Relaxed structures: Fe2Al3Ga

Biaxial strain was applied to Fe2Al3Ga in the (001) plane. Positive strain is tensile. Indices refer to the conventional cell of the ordered crystal (C2). The atoms and the rest of the lattice relaxed, so that the only stress is the imposed one.

Fe2Al3Ga (C2), -1% biaxial strain in the (001) plane, relaxed in r2SCAN:
{"group": "C2", "cell": {"a": 4.538, "b": 7.657, "c": 4.826, "beta": 117.78}, "sites": [["Al", "2a", 0, 0.173, 0], ["Al", "2a", 0, 0.8271, 0], ["Al", "2b", 0, 0.5768, 0.5], ["Fe", "2a", 0, 0.5014, 0], ["Fe", "2b", 0, 0.2501, 0.5], ["Ga", "2b", 0, 0.9216, 0.5]]}

Fe2Al3Ga (C2), -1% biaxial strain in the (001) plane, relaxed in PBEsol:
{"group": "C2", "cell": {"a": 4.54, "b": 7.659, "c": 4.823, "beta": 117.83}, "sites": [["Al", "2a", 0, 0.1733, 0], ["Al", "2a", 0, 0.8269, 0], ["Al", "2b", 0, 0.5765, 0.5], ["Fe", "2a", 0, 0.5011, 0], ["Fe", "2b", 0, 0.2499, 0.5], ["Ga", "2b", 0, 0.9223, 0.5]]}

Fe2Al3Ga (C2), -1% biaxial strain in the (001) plane, relaxed in HSE06:
{"group": "C2", "cell": {"a": 4.523, "b": 7.633, "c": 4.803, "beta": 117.82}, "sites": [["Al", "2a", 0, 0.1737, 0], ["Al", "2a", 0, 0.8256, 0], ["Al", "2b", 0, 0.5759, 0.5], ["Fe", "2a", 0, 0.5022, 0], ["Fe", "2b", 0, 0.251, 0.5], ["Ga", "2b", 0, 0.9217, 0.5]]}

Fe2Al3Ga (C2), -0.5% biaxial strain in the (001) plane, relaxed in r2SCAN:
{"group": "C2", "cell": {"a": 4.561, "b": 7.696, "c": 4.822, "beta": 117.96}, "sites": [["Al", "2a", 0, 0.1733, 0], ["Al", "2a", 0, 0.8267, 0], ["Al", "2b", 0, 0.5764, 0.5], ["Fe", "2a", 0, 0.5014, 0], ["Fe", "2b", 0, 0.2501, 0.5], ["Ga", "2b", 0, 0.922, 0.5]]}

Fe2Al3Ga (C2), -0.5% biaxial strain in the (001) plane, relaxed in PBEsol:
{"group": "C2", "cell": {"a": 4.563, "b": 7.698, "c": 4.819, "beta": 118.01}, "sites": [["Al", "2a", 0, 0.1737, 0], ["Al", "2a", 0, 0.8265, 0], ["Al", "2b", 0, 0.5761, 0.5], ["Fe", "2a", 0, 0.5011, 0], ["Fe", "2b", 0, 0.2498, 0.5], ["Ga", "2b", 0, 0.9227, 0.5]]}

Fe2Al3Ga (C2), -0.5% biaxial strain in the (001) plane, relaxed in HSE06:
{"group": "C2", "cell": {"a": 4.546, "b": 7.671, "c": 4.799, "beta": 118.0}, "sites": [["Al", "2a", 0, 0.1741, 0], ["Al", "2a", 0, 0.8251, 0], ["Al", "2b", 0, 0.5755, 0.5], ["Fe", "2a", 0, 0.5022, 0], ["Fe", "2b", 0, 0.251, 0.5], ["Ga", "2b", 0, 0.9221, 0.5]]}

Fe2Al3Ga (C2), +0.5% biaxial strain in the (001) plane, relaxed in r2SCAN:
{"group": "C2", "cell": {"a": 4.606, "b": 7.774, "c": 4.815, "beta": 118.31}, "sites": [["Al", "2a", 0, 0.1741, 0], ["Al", "2a", 0, 0.8259, 0], ["Al", "2b", 0, 0.5755, 0.5], ["Fe", "2a", 0, 0.5014, 0], ["Fe", "2b", 0, 0.2501, 0.5], ["Ga", "2b", 0, 0.9229, 0.5]]}

Fe2Al3Ga (C2), +0.5% biaxial strain in the (001) plane, relaxed in PBEsol:
{"group": "C2", "cell": {"a": 4.609, "b": 7.775, "c": 4.811, "beta": 118.37}, "sites": [["Al", "2a", 0, 0.1746, 0], ["Al", "2a", 0, 0.8257, 0], ["Al", "2b", 0, 0.5752, 0.5], ["Fe", "2a", 0, 0.5011, 0], ["Fe", "2b", 0, 0.2498, 0.5], ["Ga", "2b", 0, 0.9237, 0.5]]}

Fe2Al3Ga (C2), +0.5% biaxial strain in the (001) plane, relaxed in HSE06:
{"group": "C2", "cell": {"a": 4.591, "b": 7.748, "c": 4.791, "beta": 118.35}, "sites": [["Al", "2a", 0, 0.175, 0], ["Al", "2a", 0, 0.824, 0], ["Al", "2b", 0, 0.5745, 0.5], ["Fe", "2a", 0, 0.5023, 0], ["Fe", "2b", 0, 0.2511, 0.5], ["Ga", "2b", 0, 0.9231, 0.5]]}

Fe2Al3Ga (C2), +1% biaxial strain in the (001) plane, relaxed in r2SCAN:
{"group": "C2", "cell": {"a": 4.629, "b": 7.812, "c": 4.812, "beta": 118.48}, "sites": [["Al", "2a", 0, 0.1745, 0], ["Al", "2a", 0, 0.8255, 0], ["Al", "2b", 0, 0.5751, 0.5], ["Fe", "2a", 0, 0.5014, 0], ["Fe", "2b", 0, 0.2501, 0.5], ["Ga", "2b", 0, 0.9234, 0.5]]}

Fe2Al3Ga (C2), +1% biaxial strain in the (001) plane, relaxed in PBEsol:
{"group": "C2", "cell": {"a": 4.632, "b": 7.814, "c": 4.807, "beta": 118.55}, "sites": [["Al", "2a", 0, 0.175, 0], ["Al", "2a", 0, 0.8252, 0], ["Al", "2b", 0, 0.5747, 0.5], ["Fe", "2a", 0, 0.5011, 0], ["Fe", "2b", 0, 0.2498, 0.5], ["Ga", "2b", 0, 0.9242, 0.5]]}

Fe2Al3Ga (C2), +1% biaxial strain in the (001) plane, relaxed in HSE06:
{"group": "C2", "cell": {"a": 4.614, "b": 7.787, "c": 4.787, "beta": 118.52}, "sites": [["Al", "2a", 0, 0.1755, 0], ["Al", "2a", 0, 0.8234, 0], ["Al", "2b", 0, 0.574, 0.5], ["Fe", "2a", 0, 0.5024, 0], ["Fe", "2b", 0, 0.2511, 0.5], ["Ga", "2b", 0, 0.9237, 0.5]]}

Fe2Al3Ga (C2), +1% biaxial strain in the (001) plane, other dimensions held, relaxed in r2SCAN:
{"group": "C2", "cell": {"a": 4.629, "b": 7.812, "c": 4.829, "beta": 118.37}, "sites": [["Al", "2a", 0, 0.1743, 0], ["Al", "2a", 0, 0.8257, 0], ["Al", "2b", 0, 0.5753, 0.5], ["Fe", "2a", 0, 0.5014, 0], ["Fe", "2b", 0, 0.25, 0.5], ["Ga", "2b", 0, 0.9232, 0.5]]}

Fe2Al3Ga (C2), +1% biaxial strain in the (001) plane, other dimensions held, relaxed in PBEsol:
{"group": "C2", "cell": {"a": 4.632, "b": 7.814, "c": 4.826, "beta": 118.43}, "sites": [["Al", "2a", 0, 0.1748, 0], ["Al", "2a", 0, 0.8254, 0], ["Al", "2b", 0, 0.5749, 0.5], ["Fe", "2a", 0, 0.5011, 0], ["Fe", "2b", 0, 0.2498, 0.5], ["Ga", "2b", 0, 0.924, 0.5]]}

Fe2Al3Ga (C2), +1% biaxial strain in the (001) plane, other dimensions held, relaxed in HSE06:
{"group": "C2", "cell": {"a": 4.614, "b": 7.787, "c": 4.804, "beta": 118.39}, "sites": [["Al", "2a", 0, 0.1752, 0], ["Al", "2a", 0, 0.8236, 0], ["Al", "2b", 0, 0.5743, 0.5], ["Fe", "2a", 0, 0.5024, 0], ["Fe", "2b", 0, 0.251, 0.5], ["Ga", "2b", 0, 0.9234, 0.5]]}
